Relaxed structures from a DFT study of Er on La's site in La2O3 (P-3m1)

They can include metastable forms and reference structures, such as a clean host or a free molecule. Learned potentials proposed many of the starting structures, and made any amorphous part.

A periodic cell (ErLa47O72, charge -1, atomic moments summing to 0.5 μB), relaxed in r2SCAN:
120
Lattice="-11.8058 -6.8161 0 0 -13.6322 0 -7.8705 0 12.2532" pbc="T T T"
O -11.804 -20.352 0.023
O -11.798 -13.641 0.017
O -3.911 -13.614 0.021
O -5.889 -10.217 0.001
O -7.889 -6.801 0.029
La -5.911 -14.763 1.51
La -11.801 -11.408 1.546
La -3.889 -11.358 1.509
La -7.84 -11.343 1.514
La -1.895 -7.955 1.546
La -9.846 -7.925 1.508
La -5.891 -7.947 1.508
La -7.909 -4.543 1.51
La -3.954 -4.524 1.512
La -1.952 -1.109 1.51
Er -11.806 -18.22 1.645
La -9.901 -14.766 1.55
O -11.799 -16.099 2.112
O -7.876 -15.909 2.148
O -11.801 -9.073 2.146
O -3.923 -9.093 2.146
O -2.033 -5.654 2.148
O -9.764 -12.468 2.153
O -5.878 -12.492 2.174
O -1.869 -12.443 2.155
O -7.873 -9.069 2.17
O -5.917 -5.674 2.167
O -9.933 -5.625 2.152
O -3.926 -2.25 2.168
O -11.805 -18.179 3.916
O -3.92 -11.377 3.949
O -13.775 -7.923 3.946
O -9.829 -7.921 3.943
O -7.878 -4.566 3.947
O -13.831 -14.82 3.972
O -9.772 -14.82 3.975
O -5.895 -14.769 3.955
O -7.867 -11.359 3.98
O -11.803 -11.277 3.974
O -5.906 -7.95 3.952
O -3.93 -4.543 3.971
La -13.753 -19.291 4.624
La -11.802 -15.878 4.575
La -7.844 -15.924 4.621
La -13.726 -12.528 4.579
La -9.879 -12.528 4.579
La -5.901 -12.501 4.619
La -11.801 -9.053 4.617
La -7.88 -9.085 4.614
La -3.956 -9.103 4.618
La -9.854 -5.658 4.622
La -5.893 -5.683 4.617
La -3.92 -2.272 4.615
O -13.763 -17.057 6.139
O -7.856 -13.656 6.144
O -15.744 -13.64 6.142
O -11.805 -13.635 6.128
O -13.773 -10.187 6.143
O -9.842 -10.185 6.138
O -5.893 -10.223 6.124
O -15.738 -6.82 6.139
O -11.805 -6.782 6.119
O -7.864 -6.816 6.144
O -9.838 -3.435 6.137
O -5.901 -3.423 6.127
La -13.767 -14.765 7.635
La -9.828 -14.761 7.643
La -15.733 -11.362 7.63
La -7.872 -11.361 7.617
La -11.799 -11.346 7.639
La -11.8 -4.534 7.647
La -15.74 -18.178 7.655
La -13.779 -7.952 7.651
La -9.822 -7.955 7.661
La -5.901 -7.952 7.658
La -7.867 -4.554 7.654
La -5.91 -1.128 7.655
O -15.733 -15.903 8.309
O -11.795 -15.896 8.305
O -13.766 -12.492 8.293
O -9.842 -12.492 8.283
O -5.898 -12.493 8.292
O -15.749 -9.087 8.305
O -11.804 -9.071 8.311
O -7.863 -9.088 8.302
O -13.768 -5.679 8.31
O -9.837 -5.683 8.32
O -5.895 -5.681 8.313
O -7.87 -2.286 8.312
O -7.872 -11.363 10.028
O -15.738 -18.171 10.096
O -17.702 -14.773 10.108
O -13.763 -14.761 10.089
O -9.82 -14.758 10.098
O -15.73 -11.356 10.083
O -11.799 -11.348 10.088
O -9.83 -7.96 10.112
O -17.722 -7.946 10.104
O -13.783 -7.949 10.098
O -7.866 -4.552 10.104
O -11.805 -4.533 10.094
La -11.788 -15.892 10.749
La -13.763 -12.487 10.744
La -17.739 -19.283 10.779
La -15.734 -15.898 10.761
La -17.693 -12.502 10.764
La -9.808 -12.468 10.774
La -15.756 -9.087 10.751
La -11.805 -9.077 10.762
La -7.863 -9.134 10.795
La -13.773 -5.673 10.755
La -9.843 -5.687 10.769
La -7.87 -2.29 10.763
O -17.751 -17.102 12.22
O -15.712 -13.62 12.237
O -9.783 -10.285 12.228
O -17.692 -10.212 12.238
O -11.827 -6.806 12.231
O -9.842 -3.392 12.239
O -13.781 -17.027 12.251

A periodic cell (ErLa23O36), relaxed in r2SCAN:
60
Lattice="7.8705 0 -6.1266 -3.9353 6.8161 -6.1266 3.9353 6.8161 6.1266" pbc="T T T"
O 3.955 9.068 -8.353
O 1.945 5.721 -8.317
O 5.899 5.692 -8.32
La 3.934 4.553 -7.646
La 5.885 7.941 -7.617
La 1.986 7.982 -7.636
O 5.86 3.449 -6.205
O 3.931 6.834 -6.152
O 2.014 10.197 -6.153
O 5.875 10.196 -6.154
O 1.991 3.449 -6.133
O -0.024 6.841 -6.073
O 7.863 6.763 -6.089
O 7.891 0.208 -6.045
La 3.956 2.283 -4.609
La 5.936 5.64 -4.611
La -1.977 5.717 -4.618
La 1.961 5.672 -4.603
La -0.023 9.057 -4.612
La 3.94 9.09 -4.595
La 7.868 9.085 -4.615
La 5.9 12.566 -4.61
Er 7.93 2.217 -4.491
O 6.005 1.233 -3.987
O 7.876 4.395 -3.993
O -0.013 4.547 -3.975
O 5.903 7.929 -3.957
O 3.935 11.379 -3.95
O 7.851 11.381 -3.999
O 3.949 4.558 -3.939
O 1.97 7.948 -3.936
O -2.033 8.001 -3.94
O -0.024 2.284 -2.228
O 3.939 2.278 -2.163
O 5.942 5.665 -2.168
O 9.841 5.678 -2.152
O -0.002 9.068 -2.161
O 7.866 9.094 -2.19
O 1.965 5.66 -2.145
O 3.944 9.095 -2.145
O 1.941 12.507 -2.143
La 1.926 1.182 -1.478
La -0.024 4.517 -1.489
La 7.888 4.497 -1.51
La 3.953 4.552 -1.507
La 1.977 7.936 -1.498
La 5.915 7.944 -1.512
La 9.851 7.988 -1.489
La 0.002 11.321 -1.522
La 3.931 11.376 -1.509
O 1.887 3.32 0.021
O 3.954 6.786 -0.022
O 7.887 6.857 0.042
O 1.941 10.212 -0.019
La 1.937 5.641 1.523
La 5.902 5.702 1.527
La 3.926 9.092 1.496
O 1.958 7.928 2.149
O 3.932 4.522 2.158
O 5.904 7.968 2.154

A periodic cell (ErLa23O36, charge +2), relaxed in r2SCAN:
60
Lattice="7.8705 0 -6.1266 -3.9353 6.8161 -6.1266 3.9353 6.8161 6.1266" pbc="T T T"
O 1.943 5.728 -8.28
O 5.886 5.697 -8.285
La 5.791 7.995 -7.702
La 3.895 4.601 -7.645
La 1.906 8.039 -7.618
O 3.884 7.165 -6.345
O 2.034 3.453 -6.18
O 0.024 6.939 -6.167
O 5.81 10.136 -6.195
O 2.024 10.194 -6.18
O 7.829 0.195 -6.101
O 6.203 3.306 -6.058
O 7.91 6.465 -5.9
Er 7.867 2.112 -4.856
La 4.001 2.297 -4.638
La -2.005 5.679 -4.62
La 1.955 5.684 -4.632
La -0.07 9 -4.589
La 3.935 9.068 -4.569
La 7.88 9.081 -4.623
La 6.054 5.617 -4.526
La 5.918 12.603 -4.546
O -0.011 4.57 -4.063
O 4.016 4.637 -4.064
O -2.109 7.947 -3.963
O 3.934 11.391 -3.985
O 7.833 11.376 -3.97
O 6.006 1.2 -3.919
O 1.951 7.945 -3.918
O 5.923 7.908 -3.938
O 7.877 3.984 -3.538
O 7.878 2.773 -2.609
O 0.014 2.264 -2.313
O 3.902 2.359 -2.222
O 1.998 5.642 -2.204
O 9.834 5.67 -2.157
O 7.899 9.152 -2.186
O 5.99 5.712 -2.131
O -0.035 8.97 -2.109
O 3.941 9.076 -2.086
O 1.918 12.491 -2.138
La 1.958 1.172 -1.555
La 9.88 7.966 -1.555
La 0 4.5 -1.512
La 3.998 4.601 -1.542
La 1.985 7.908 -1.502
La 5.968 8.014 -1.49
La -0.026 11.276 -1.481
La 3.923 11.379 -1.51
La 7.908 4.707 -1.141
O 7.965 6.905 -0.001
O 1.884 10.214 -0.008
O 1.701 3.276 0.061
O 3.856 6.644 0.084
La 2 5.622 1.53
La 3.931 9.084 1.457
La 5.835 5.671 1.573
O 1.958 7.918 2.113
O 5.939 7.954 2.089
O 3.931 4.438 2.219

A periodic cell (ErLa23O36, charge -1, atomic moments summing to 0.5 μB), relaxed in r2SCAN:
60
Lattice="7.8705 0 -6.1266 -3.9353 6.8161 -6.1266 3.9353 6.8161 6.1266" pbc="T T T"
O 3.975 9.098 -8.352
O 1.918 5.745 -8.31
O 5.881 5.715 -8.3
La 1.962 8.058 -7.681
La 3.888 4.61 -7.635
La 5.867 7.967 -7.625
O 1.913 3.497 -6.172
O 3.91 6.886 -6.168
O 5.942 3.422 -6.104
O 7.866 6.831 -6.118
O -0.107 6.852 -6.079
O 5.871 10.223 -6.136
La 3.991 2.319 -4.588
La 5.902 5.643 -4.574
La -2.022 5.735 -4.618
La 1.896 5.725 -4.631
La -0.092 9.111 -4.643
La 3.904 9.106 -4.619
La 7.845 9.11 -4.601
La 5.872 12.535 -4.639
Er 7.793 2.35 -4.43
O 6.016 1.154 -4.019
O 7.924 4.488 -4.014
O -0.056 4.578 -3.96
O 3.844 4.621 -4.005
O -2.141 8.041 -4.031
O 1.915 7.995 -3.977
O 5.882 7.981 -3.953
O 3.908 11.386 -3.972
O 7.829 11.391 -3.948
O 3.847 2.233 -2.179
O -0.044 2.299 -2.199
O 1.935 5.714 -2.179
O 9.79 5.7 -2.198
O -0.056 9.088 -2.208
O 3.896 9.129 -2.173
O 1.93 12.525 -2.202
O 5.896 5.804 -2.149
O 7.856 9.146 -2.148
La 3.947 4.537 -1.567
La 7.808 4.544 -1.552
La 1.894 1.169 -1.493
La -0.013 4.542 -1.483
La 1.931 7.976 -1.533
La 5.885 8.025 -1.498
La 9.829 7.971 -1.481
La -0.041 11.387 -1.538
La 3.896 11.409 -1.53
O 1.957 3.43 -0.06
O 5.894 3.419 -0.023
O 3.905 6.869 0.009
O 7.882 6.867 0.033
O 1.903 10.26 -0.021
La 1.955 5.708 1.482
La 5.88 5.733 1.494
La 3.905 9.123 1.503
O 3.916 4.566 2.139
O 5.879 8.001 2.132
O 1.94 7.985 2.17
O 3.879 6.771 6.037

A periodic cell (ErLa23O36, charge +2), relaxed in HSE06:
60
Lattice="7.8705 0 -6.1266 -3.9353 6.8161 -6.1266 3.9353 6.8161 6.1266" pbc="T T T"
O 1.9 5.748 -8.388
O 5.9 5.684 -8.36
O 3.919 9.071 -8.416
La 3.911 4.587 -7.694
La 5.862 7.91 -7.641
La 2.041 7.939 -7.491
O 5.793 3.586 -6.232
O 3.905 6.845 -6.193
O 1.954 10.124 -6.16
O 2.071 3.45 -6.058
O 7.845 6.777 -6.117
O 0.071 6.891 -6.117
O 5.79 10.223 -6.085
O 7.298 0.53 -5.658
La 3.926 2.344 -4.753
O 6.324 1.085 -4.665
La -1.921 5.652 -4.581
La 5.943 5.654 -4.627
La 0.033 9.038 -4.578
La 7.85 9.068 -4.624
La 5.763 12.336 -4.629
Er 8.16 2.41 -4.512
La 1.987 5.635 -4.548
La 3.916 9.065 -4.531
O 7.85 11.388 -4.073
O 7.942 4.525 -3.968
O -1.977 7.948 -3.97
O 5.884 7.931 -3.953
O -0.015 4.535 -3.949
O 3.961 4.545 -3.94
O 1.988 7.902 -3.885
O 3.801 11.332 -3.867
O 4.116 2.203 -2.355
O 0.017 2.231 -2.165
O 5.924 5.652 -2.179
O 7.826 9.116 -2.192
O 1.991 5.603 -2.101
O 9.892 5.715 -2.081
O -0.016 9.037 -2.129
O 3.943 9.088 -2.084
O 1.854 12.602 -1.983
La 2.111 1.258 -1.596
La -0.037 4.518 -1.479
La 4.011 4.509 -1.543
La 7.88 4.525 -1.524
La 1.973 7.896 -1.472
La 5.896 7.921 -1.526
La 9.786 8.033 -1.531
La -0.009 11.238 -1.535
La 3.88 11.386 -1.475
O 7.786 6.766 0.045
O 1.972 10.231 -0.012
O 1.917 3.247 0.078
O 3.969 6.75 0.053
La 2.012 5.702 1.55
La 5.856 5.732 1.537
La 3.934 9.082 1.525
O 5.941 8.004 2.15
O 3.943 4.5 2.216
O 1.954 7.962 2.157

A periodic cell (ErLa23O36), relaxed in HSE06:
60
Lattice="7.8705 0 -6.1266 -3.9353 6.8161 -6.1266 3.9353 6.8161 6.1266" pbc="T T T"
O 1.957 5.709 -8.307
O 5.9 5.687 -8.303
O 3.935 9.086 -8.346
La 3.921 4.555 -7.649
La 5.876 7.949 -7.639
La 1.98 7.977 -7.637
O 3.937 6.841 -6.153
O 1.994 10.21 -6.153
O 5.878 10.209 -6.151
O 7.853 0.072 -6.137
O 1.978 3.438 -6.146
O 5.976 3.383 -6.137
O -0.028 6.831 -6.09
O 7.875 6.781 -6.089
La 3.963 2.269 -4.609
La -1.979 5.703 -4.607
La 1.96 5.674 -4.605
La 5.941 5.656 -4.613
La -0.036 9.069 -4.614
La 3.937 9.088 -4.594
La 7.881 9.082 -4.604
La 5.906 12.537 -4.614
Er 7.867 2.268 -4.493
O 5.989 1.195 -3.973
O 7.883 4.434 -3.976
O -0.011 4.548 -3.971
O 3.954 4.55 -3.968
O 5.909 7.943 -3.95
O -2.064 7.998 -3.977
O 1.96 7.952 -3.951
O 7.857 11.37 -3.967
O 3.94 11.367 -3.949
O 0.002 2.273 -2.223
O 3.945 2.271 -2.179
O 1.974 5.669 -2.168
O 5.935 5.676 -2.18
O 9.835 5.673 -2.177
O -0.018 9.064 -2.179
O 3.936 9.087 -2.156
O 7.881 9.098 -2.166
O 1.955 12.499 -2.164
La 1.943 1.16 -1.489
La -0.003 4.511 -1.489
La 3.951 4.548 -1.52
La 7.888 4.519 -1.512
La 1.964 7.94 -1.515
La 5.916 7.954 -1.514
La 9.873 7.964 -1.488
La -0.003 11.343 -1.52
La 3.931 11.368 -1.515
O 1.927 3.366 -0.021
O 3.955 6.792 -0.017
O 7.899 6.834 0.038
O 1.938 10.221 -0.017
La 1.955 5.657 1.519
La 5.905 5.69 1.523
La 3.937 9.088 1.504
O 3.935 4.525 2.162
O 1.972 7.939 2.156
O 5.914 7.96 2.156

A periodic cell (ErLa23O36, charge -1, net moment 1 μB), relaxed in HSE06:
60
Lattice="7.8705 0 -6.1266 -3.9353 6.8161 -6.1266 3.9353 6.8161 6.1266" pbc="T T T"
O 3.933 9.088 -8.352
O 1.957 5.707 -8.324
O 5.906 5.693 -8.288
La 3.926 4.584 -7.637
La 1.989 7.978 -7.643
La 5.873 7.965 -7.621
O 3.898 6.879 -6.184
O 5.87 10.201 -6.155
O 5.983 3.365 -6.144
O 1.988 3.48 -6.118
O -0.025 6.828 -6.084
O 7.879 6.797 -6.096
O 1.959 10.182 -6.127
La 3.979 2.283 -4.623
La -1.973 5.696 -4.596
La 1.971 5.673 -4.593
La 6.011 5.674 -4.561
La 7.878 9.014 -4.56
La -0.028 9.068 -4.604
La 3.909 9.102 -4.61
La 5.915 12.52 -4.627
Er 7.875 2.217 -4.509
O 5.989 1.177 -3.983
O 7.906 4.355 -4.011
O -0.004 4.558 -3.952
O 3.961 4.554 -3.975
O -2.047 7.986 -3.957
O 5.833 7.97 -3.967
O 3.937 11.374 -3.961
O 7.866 11.362 -3.977
O 1.958 7.946 -3.928
O 0.013 2.267 -2.225
O 3.949 2.258 -2.2
O 1.966 5.663 -2.153
O -0.004 9.055 -2.166
O 1.967 12.497 -2.179
O 5.861 5.612 -2.147
O 9.935 5.638 -2.143
O 3.952 9.089 -2.148
O 7.873 9.172 -2.143
La 7.907 4.575 -1.561
La 5.962 7.903 -1.554
La 1.946 1.156 -1.496
La -0.009 4.491 -1.47
La 3.921 4.521 -1.501
La 1.988 7.935 -1.5
La 9.836 7.946 -1.529
La 0.039 11.317 -1.5
La 3.938 11.362 -1.524
O 1.938 3.319 -0.052
O 0.018 0.08 0.018
O 3.96 6.791 -0.012
O 7.912 6.819 0.014
O 1.986 10.233 -0.037
La 5.89 5.687 1.509
La 3.977 9.106 1.487
La 1.918 5.696 1.569
O 2.049 7.988 2.139
O 5.934 7.956 2.136
O 3.936 4.518 2.161

A periodic cell (ErLa23O36, charge -2), relaxed in HSE06:
60
Lattice="7.8705 0 -6.1266 -3.9353 6.8161 -6.1266 3.9353 6.8161 6.1266" pbc="T T T"
O 3.927 9.104 -8.356
O 1.948 5.727 -8.344
O 5.906 5.72 -8.262
La 1.988 7.995 -7.66
La 3.922 4.627 -7.622
La 5.865 7.998 -7.602
O 3.849 6.918 -6.205
O 5.874 10.225 -6.151
O 5.965 3.388 -6.147
O 1.976 3.553 -6.085
O -0.03 6.839 -6.084
O 7.868 6.819 -6.072
O -3.87 6.9 -6.062
O 1.89 10.158 -6.091
La 3.984 2.309 -4.632
La -1.976 5.713 -4.579
La 1.966 5.683 -4.575
La -0.029 9.084 -4.585
La 3.878 9.13 -4.623
La 5.922 12.528 -4.639
Er 7.89 2.2 -4.526
La 6.048 5.696 -4.523
La 7.849 8.985 -4.534
O 5.984 1.19 -4.004
O 7.919 4.325 -4.043
O 3.947 4.566 -3.962
O 5.768 7.99 -3.996
O 3.926 11.398 -3.985
O 7.87 11.384 -3.97
O -0.011 4.581 -3.923
O -2.035 7.995 -3.923
O 1.95 7.953 -3.903
O 0.006 2.275 -2.227
O 3.937 2.258 -2.214
O 3.949 9.109 -2.157
O 1.97 12.513 -2.199
O 5.808 5.574 -2.109
O 9.991 5.649 -2.114
O 1.946 5.675 -2.12
O 0.003 9.068 -2.138
O 7.843 9.239 -2.116
La 7.917 4.638 -1.594
La 5.988 7.873 -1.587
La 9.775 7.951 -1.569
La 1.93 1.164 -1.511
La -0.028 4.487 -1.454
La 3.885 4.51 -1.486
La 2.002 7.952 -1.481
La 0.06 11.323 -1.483
La 3.939 11.373 -1.537
O 1.908 3.261 -0.055
O 2.035 10.28 -0.057
O 3.948 6.806 -0.007
O 7.911 6.83 -0.015
La 5.865 5.695 1.497
La 3.991 9.141 1.477
La 1.878 5.745 1.598
O 2.074 8.045 2.111
O 5.937 7.967 2.11
O 3.928 4.527 2.17

A periodic cell (ErLa23O36, charge +1, net moment 1 μB), relaxed in HSE06:
60
Lattice="7.8705 0 -6.1266 -3.9353 6.8161 -6.1266 3.9353 6.8161 6.1266" pbc="T T T"
O 5.882 5.766 -8.376
O 3.919 9.11 -8.37
O 1.965 5.71 -8.311
La 3.912 4.591 -7.663
La 1.972 7.973 -7.642
La 5.866 8.016 -7.64
O 3.977 6.866 -6.167
O 5.897 10.172 -6.198
O 6.07 3.41 -6.088
O 2 3.458 -6.109
O 0.012 6.796 -6.097
O 7.827 6.8 -6.098
O 1.982 10.172 -6.128
La -2.003 5.695 -4.674
La 3.938 2.28 -4.585
La 1.955 5.631 -4.587
La 5.949 5.711 -4.606
La 0.078 9.051 -4.607
La 3.954 9.073 -4.578
La 7.892 9.103 -4.59
La 5.904 12.546 -4.617
Er 7.766 2.391 -4.503
O -2.101 8.121 -4.194
O 5.953 1.202 -3.984
O -0.041 4.555 -3.969
O 3.956 11.353 -3.972
O 7.852 11.378 -3.959
O 7.877 4.512 -3.944
O 3.975 4.565 -3.949
O 2.006 7.883 -3.91
O 5.927 7.976 -3.915
O 0.015 2.284 -2.209
O 5.944 5.694 -2.152
O 9.84 5.677 -2.2
O 0 9.03 -2.218
O 1.974 12.477 -2.194
O 3.906 2.289 -2.133
O 1.96 5.565 -2.053
O 3.935 9.086 -2.128
O 7.913 9.127 -2.132
La 1.927 1.095 -1.512
La -0.115 4.548 -1.546
La 7.91 4.54 -1.503
La 4.033 4.577 -1.543
La 1.974 7.905 -1.494
La 9.885 7.947 -1.485
La 5.935 7.978 -1.498
La 0.003 11.341 -1.54
La 3.944 11.36 -1.529
O 3.953 6.806 -0.015
O 7.911 6.831 0.024
O 1.916 10.245 0.006
O 1.783 3.093 0.211
La 5.912 5.678 1.511
La 3.936 9.09 1.514
La 1.958 5.695 1.552
O 3.924 4.519 2.11
O 1.979 7.939 2.164
O 5.912 7.948 2.153
O 3.9 6.723 6.026

A periodic cell (ErLa23O36, charge +2), relaxed in DD-RSH-CAM:
60
Lattice="7.8705 0 -6.1266 -3.9353 6.8161 -6.1266 3.9353 6.8161 6.1266" pbc="T T T"
O 1.893 5.746 -8.388
O 5.902 5.68 -8.356
O 3.919 9.07 -8.417
La 3.91 4.584 -7.699
La 5.864 7.905 -7.644
La 2.031 7.939 -7.483
O 5.783 3.591 -6.233
O 3.901 6.849 -6.2
O 1.952 10.118 -6.159
O 2.079 3.453 -6.053
O 7.848 6.784 -6.116
O 0.07 6.887 -6.117
O 5.793 10.238 -6.083
O 7.268 0.546 -5.642
La 3.919 2.358 -4.756
O 6.313 1.096 -4.662
La -1.913 5.635 -4.565
La 5.95 5.651 -4.628
La 0.028 9.027 -4.584
La 7.847 9.072 -4.617
La 5.761 12.34 -4.622
Er 8.162 2.41 -4.513
La 1.989 5.639 -4.542
La 3.92 9.059 -4.527
O 7.849 11.391 -4.071
O 7.948 4.52 -3.967
O -1.984 7.937 -3.969
O 5.889 7.929 -3.952
O -0.009 4.533 -3.937
O 3.962 4.554 -3.938
O 1.987 7.905 -3.881
O 3.801 11.33 -3.867
O 4.107 2.212 -2.358
O 0.015 2.233 -2.164
O 5.932 5.651 -2.184
O 7.829 9.112 -2.194
O 1.992 5.603 -2.102
O 9.897 5.713 -2.088
O -0.016 9.032 -2.138
O 3.946 9.086 -2.087
O 1.857 12.6 -1.988
La 2.113 1.261 -1.599
La 4.019 4.518 -1.552
La -0.002 11.23 -1.555
La -0.033 4.521 -1.475
La 7.885 4.527 -1.53
La 1.977 7.893 -1.476
La 5.901 7.916 -1.531
La 9.787 8.032 -1.535
La 3.875 11.382 -1.48
O 7.783 6.763 0.042
O 1.973 10.23 -0.01
O 1.915 3.233 0.079
O 3.971 6.751 0.056
La 5.857 5.741 1.54
La 3.932 9.083 1.531
La 2.016 5.704 1.551
O 3.946 4.494 2.209
O 1.952 7.962 2.157
O 5.939 8.008 2.153

A periodic cell (ErLa23O36), relaxed in DD-RSH-CAM:
60
Lattice="7.8705 0 -6.1266 -3.9353 6.8161 -6.1266 3.9353 6.8161 6.1266" pbc="T T T"
O 1.96 5.704 -8.304
O 5.902 5.688 -8.303
O 3.935 9.086 -8.345
La 3.926 4.553 -7.657
La 1.983 7.974 -7.649
La 5.875 7.953 -7.648
O 3.939 6.844 -6.156
O 1.992 10.204 -6.155
O 5.876 10.212 -6.153
O 7.851 0.075 -6.134
O 1.982 3.437 -6.144
O 5.979 3.384 -6.133
O -0.03 6.833 -6.09
O 7.874 6.778 -6.09
La 3.963 2.265 -4.598
La -1.977 5.705 -4.598
La 1.963 5.674 -4.597
La 5.94 5.659 -4.599
La -0.036 9.067 -4.598
La 3.937 9.088 -4.591
La 7.882 9.084 -4.596
La 5.904 12.538 -4.599
Er 7.868 2.269 -4.5
O 5.985 1.193 -3.97
O 7.882 4.441 -3.973
O -0.009 4.549 -3.97
O 3.954 4.547 -3.967
O 5.91 7.946 -3.951
O -2.059 7.995 -3.973
O 1.961 7.951 -3.951
O 3.94 11.365 -3.95
O 7.859 11.372 -3.965
O 0.002 2.273 -2.223
O 3.944 2.27 -2.178
O 1.971 5.67 -2.169
O 5.932 5.675 -2.178
O 9.833 5.675 -2.175
O -0.017 9.068 -2.176
O 3.937 9.087 -2.159
O 7.88 9.096 -2.167
O 1.958 12.5 -2.166
La 1.942 1.16 -1.499
La -0.005 4.508 -1.5
La 3.948 4.548 -1.531
La 7.884 4.517 -1.523
La 1.965 7.944 -1.526
La 5.914 7.951 -1.526
La 9.875 7.966 -1.498
La -0.002 11.348 -1.531
La 3.933 11.367 -1.527
O 1.927 3.363 -0.018
O 3.954 6.788 -0.015
O 7.902 6.834 0.038
O 1.936 10.224 -0.018
La 1.953 5.659 1.531
La 5.904 5.687 1.531
La 3.935 9.088 1.513
O 3.933 4.526 2.163
O 1.971 7.94 2.158
O 5.912 7.958 2.156

A periodic cell (ErLa23O36, charge -1, net moment 1 μB), relaxed in DD-RSH-CAM:
60
Lattice="7.8705 0 -6.1266 -3.9353 6.8161 -6.1266 3.9353 6.8161 6.1266" pbc="T T T"
O 1.96 5.703 -8.326
O 5.906 5.694 -8.284
O 3.933 9.088 -8.35
La 1.992 7.977 -7.656
La 3.927 4.583 -7.641
La 5.873 7.972 -7.63
O 3.893 6.881 -6.19
O 5.872 10.205 -6.157
O 5.986 3.365 -6.143
O 1.988 3.483 -6.112
O -0.027 6.831 -6.087
O 7.88 6.792 -6.086
O 1.949 10.172 -6.121
La 3.984 2.285 -4.612
La -1.969 5.7 -4.585
La 1.971 5.671 -4.587
La 7.872 9.013 -4.552
La -0.029 9.067 -4.589
La 3.91 9.105 -4.609
La 5.912 12.516 -4.617
Er 7.877 2.216 -4.519
La 6.011 5.671 -4.55
O 5.983 1.171 -3.982
O 7.91 4.361 -4.009
O 3.959 4.553 -3.972
O 5.83 7.966 -3.974
O 3.933 11.375 -3.963
O 7.87 11.365 -3.975
O -0.004 4.557 -3.948
O 1.96 7.944 -3.926
O -2.041 7.983 -3.948
O 0.013 2.268 -2.225
O 3.947 2.258 -2.2
O 1.963 5.663 -2.153
O 0.001 9.058 -2.16
O 3.95 9.089 -2.155
O 1.969 12.498 -2.181
O 5.859 5.607 -2.143
O 9.936 5.642 -2.141
O 7.87 9.172 -2.143
La 7.909 4.572 -1.567
La 5.957 7.899 -1.57
La 1.942 1.156 -1.508
La -0.01 4.489 -1.482
La 3.915 4.52 -1.509
La 1.992 7.935 -1.507
La 9.835 7.95 -1.54
La 0.04 11.319 -1.513
La 3.941 11.359 -1.534
O 1.938 3.308 -0.052
O 0.022 0.087 0.032
O 3.96 6.792 -0.011
O 7.912 6.822 0.004
O 1.989 10.24 -0.04
La 5.885 5.685 1.517
La 3.977 9.107 1.497
La 1.92 5.701 1.576
O 2.047 7.993 2.138
O 5.936 7.956 2.135
O 3.935 4.518 2.162

A periodic cell (ErLa23O36, charge -2), relaxed in DD-RSH-CAM:
60
Lattice="7.8705 0 -6.1266 -3.9353 6.8161 -6.1266 3.9353 6.8161 6.1266" pbc="T T T"
O 1.942 5.73 -8.355
O 3.926 9.107 -8.355
O 5.901 5.718 -8.26
La 1.987 7.999 -7.665
La 3.911 4.633 -7.631
La 5.859 8 -7.609
O 5.958 3.389 -6.151
O 3.828 6.926 -6.216
O 5.879 10.219 -6.152
O 1.966 3.574 -6.077
O -0.033 6.839 -6.081
O 7.871 6.816 -6.064
O 1.877 10.145 -6.076
O -3.857 6.9 -6.045
La 3.988 2.321 -4.625
La -1.971 5.713 -4.574
La 1.963 5.685 -4.569
La -0.026 9.079 -4.579
La 3.876 9.125 -4.619
La 5.918 12.515 -4.636
Er 7.896 2.199 -4.54
La 6.057 5.69 -4.517
La 7.839 8.972 -4.518
O 5.977 1.182 -4.003
O 7.933 4.331 -4.043
O 3.942 4.57 -3.957
O 5.761 7.98 -4.003
O 3.915 11.396 -3.989
O 7.872 11.384 -3.97
O -0.01 4.577 -3.912
O -2.027 7.989 -3.91
O 1.952 7.952 -3.894
O 0.005 2.271 -2.226
O 3.935 2.263 -2.219
O 3.951 9.111 -2.163
O 1.966 12.515 -2.205
O 5.816 5.565 -2.104
O 1.945 5.668 -2.117
O 10.008 5.655 -2.106
O 0.009 9.061 -2.134
O 7.833 9.248 -2.111
La 7.933 4.652 -1.602
La 5.997 7.862 -1.601
La 9.758 7.952 -1.584
La 1.932 1.166 -1.512
La -0.035 4.481 -1.46
La 3.892 4.512 -1.496
La 2.012 7.944 -1.488
La 0.066 11.313 -1.497
La 3.935 11.375 -1.542
O 1.918 3.251 -0.061
O 2.047 10.287 -0.068
O 3.951 6.809 -0.01
O 7.913 6.837 -0.018
La 5.854 5.704 1.504
La 3.989 9.142 1.488
La 1.881 5.762 1.609
O 5.939 7.975 2.111
O 2.072 8.058 2.106
O 3.93 4.523 2.173

A periodic cell (ErLa23O36, charge +1, net moment 1 μB), relaxed in DD-RSH-CAM:
60
Lattice="7.8705 0 -6.1266 -3.9353 6.8161 -6.1266 3.9353 6.8161 6.1266" pbc="T T T"
O 5.873 5.754 -8.367
O 3.905 9.112 -8.355
O 1.951 5.708 -8.313
La 3.898 4.597 -7.673
La 5.857 8.012 -7.659
La 1.962 7.972 -7.637
O 3.968 6.866 -6.166
O 5.889 10.171 -6.202
O 6.086 3.407 -6.09
O 1.994 3.462 -6.107
O 0.009 6.801 -6.102
O 7.84 6.794 -6.092
O 1.969 10.174 -6.128
La -2.014 5.727 -4.662
La 3.936 2.276 -4.591
La 1.957 5.624 -4.584
La 5.964 5.71 -4.617
La 0.078 9.029 -4.575
La 3.951 9.065 -4.576
La 7.891 9.113 -4.586
La 5.897 12.541 -4.614
Er 7.766 2.364 -4.484
O -2.087 8.12 -4.154
O 5.941 1.193 -3.973
O -0.046 4.567 -3.967
O 3.985 4.563 -3.957
O 3.949 11.346 -3.973
O 7.846 11.384 -3.96
O 7.899 4.504 -3.948
O 2.005 7.872 -3.9
O 5.929 7.975 -3.919
O 0.031 2.291 -2.205
O 5.959 5.697 -2.169
O 9.841 5.691 -2.198
O 0.007 9.022 -2.203
O 1.96 12.462 -2.207
O 3.898 2.292 -2.144
O 1.968 5.558 -2.054
O 3.94 9.084 -2.132
O 7.91 9.134 -2.133
La -0.129 4.566 -1.56
La 4.054 4.583 -1.562
La 1.934 1.066 -1.541
La 7.918 4.54 -1.508
La 1.984 7.903 -1.489
La 5.941 7.978 -1.507
La 9.885 7.962 -1.483
La -0.009 11.331 -1.533
La 3.932 11.358 -1.533
O 3.958 6.802 -0.016
O 7.913 6.83 0.023
O 1.915 10.243 0.006
O 1.8 3.131 0.171
La 5.905 5.665 1.507
La 3.943 9.102 1.517
La 1.967 5.728 1.566
O 3.912 4.509 2.116
O 5.911 7.939 2.151
O 1.987 7.961 2.175
O 3.902 6.726 6.023
